Relaxed structures: BaScIrO6

One point defect at a time was put into BaScIrO6: O vacancy; Sc interstitial; Ir interstitial. The perfect cell has 27 atoms. Its lattice was held, and the atoms relaxed.

A neutral O vacancy in BaScIrO6 (P312), 27-atom cell, spin-polarized, relaxed in r2SCAN:
26
Lattice="5.341 0 5.6785 -2.6705 4.6254 5.6785 -2.6705 -4.6254 5.6785" pbc="T T T"
O -1.09 1.713 3.899
O -0.886 -1.832 4.047
Ba -0.253 0.085 5.648
O -1.468 -2.651 7.199
O 1.04 -1.677 7.306
O 1.105 1.566 7.344
O 3.417 0.1 7.427
O -1.967 0.124 7.48
O -1.801 2.838 7.49
Ir 0.064 -2.79 8.307
Sc -2.782 -1.506 8.444
Sc 0.024 2.765 8.448
Ir 2.689 1.522 8.494
Sc 2.847 -1.49 8.576
Ir -2.668 1.514 8.594
O 1.504 -2.863 9.531
O -0.985 -2.13 9.622
O 2.042 0.1 9.634
O 1.74 2.829 9.565
O -3.231 0.046 9.706
O -1.071 1.688 9.706
Ba -5.281 -0.024 11.33
Ba 0.098 0.016 11.35
O 0.87 -1.791 13.046
O 1.081 1.598 13.2
O -2.398 0.128 13.491

A neutral O vacancy in BaScIrO6 (P312), 27-atom cell, spin-polarized, relaxed in PBEsol (doubtful):
26
Lattice="5.3173 0 5.625 -2.6587 4.6049 5.625 -2.6587 -4.6049 5.625" pbc="T T T"
O -1.083 1.727 3.889
O -0.862 -1.808 3.999
Ba -0.257 0.065 5.607
O -1.495 -2.654 7.11
O 1.033 -1.658 7.24
O 1.108 1.529 7.275
O -1.985 0.124 7.37
O 3.422 0.108 7.383
O -1.792 2.812 7.383
Ir 0.06 -2.789 8.248
Sc -2.739 -1.519 8.331
Sc 0.024 2.746 8.346
Ir 2.687 1.521 8.431
Sc 2.798 -1.494 8.522
Ir -2.668 1.512 8.494
O 1.543 -2.852 9.474
O 1.73 2.817 9.48
O -0.987 -2.1 9.553
O -3.231 0.057 9.593
O 2.046 0.109 9.582
O -1.063 1.657 9.594
Ba -5.258 0.026 11.222
Ba 0.102 0.009 11.231
O 0.851 -1.771 12.923
O 1.064 1.599 13.06
O -2.373 0.107 13.385

A neutral Sc interstitial in BaScIrO6 (P312), 27-atom cell, spin-polarized, relaxed in r2SCAN:
{"group": "R3", "cell": {"a": 9.251, "c": 17.036}, "sites": [["Ba", "9b", 0.0359, 0.3333, 0.6732], ["Ir", "3a", 0, 0, 0.1739], ["Ir", "3a", 0, 0, 0.5059], ["Ir", "3a", 0, 0, 0.8399], ["O", "9b", 0.0687, 0.8811, 0.4288], ["O", "9b", 0.0782, 0.882, 0.7757], ["O", "9b", 0.0828, 0.8889, 0.1122], ["O", "9b", 0.1877, 0.119, 0.251], ["O", "9b", 0.1938, 0.1113, 0.5676], ["O", "9b", 0.1961, 0.1182, 0.9041], ["Sc", "3a", 0, 0, 0.3399], ["Sc", "9b", 0, 0.6683, 0.8399]]}

A neutral Sc interstitial in BaScIrO6 (P312), 27-atom cell, spin-polarized, relaxed in PBEsol:
{"group": "R3", "cell": {"a": 9.21, "c": 16.875}, "sites": [["Ba", "9b", 0, 0.3688, 0.3399], ["Ir", "3a", 0, 0, 0.174], ["Ir", "3a", 0, 0, 0.5058], ["Ir", "3a", 0, 0, 0.8399], ["O", "9b", 0.0701, 0.8812, 0.4287], ["O", "9b", 0.0783, 0.8818, 0.7752], ["O", "9b", 0.0841, 0.8891, 0.1113], ["O", "9b", 0.189, 0.1188, 0.2511], ["O", "9b", 0.195, 0.111, 0.5685], ["O", "9b", 0.1965, 0.1183, 0.9046], ["Sc", "3a", 0, 0, 0.3399], ["Sc", "9b", 0, 0.667, 0.8399]]}

A neutral Ir interstitial in BaScIrO6 (P312), 27-atom cell, spin-polarized, relaxed in r2SCAN:
{"group": "R3", "cell": {"a": 9.251, "c": 17.036}, "sites": [["Ba", "9b", 0.0295, 0.3335, 0], ["Ir", "3a", 0, 0, 0.1667], ["Ir", "3a", 0, 0, 0.4983], ["Ir", "3a", 0, 0, 0.6667], ["Ir", "3a", 0, 0, 0.835], ["O", "9b", 0.0767, 0.8822, 0.4371], ["O", "9b", 0.0778, 0.8955, 0.755], ["O", "9b", 0.0784, 0.8818, 0.1027], ["O", "9b", 0.1823, 0.1045, 0.5783], ["O", "9b", 0.1946, 0.1177, 0.8963], ["O", "9b", 0.1965, 0.1183, 0.2306], ["Sc", "9b", 0.0024, 0.6667, 0.8333]]}

A neutral Ir interstitial in BaScIrO6 (P312), 27-atom cell, spin-polarized, relaxed in PBEsol:
{"group": "R3", "cell": {"a": 9.21, "c": 16.875}, "sites": [["Ba", "9b", 0.0302, 0.3334, 0], ["Ir", "3a", 0, 0, 0.1667], ["Ir", "3a", 0, 0, 0.4986], ["Ir", "3a", 0, 0, 0.6667], ["Ir", "3a", 0, 0, 0.8348], ["O", "9b", 0.0783, 0.8826, 0.4362], ["O", "9b", 0.0788, 0.8814, 0.1023], ["O", "9b", 0.079, 0.8961, 0.7539], ["O", "9b", 0.1829, 0.1039, 0.5795], ["O", "9b", 0.1957, 0.1174, 0.8971], ["O", "9b", 0.1974, 0.1187, 0.231], ["Sc", "9b", 0.0009, 0.6667, 0.8333]]}
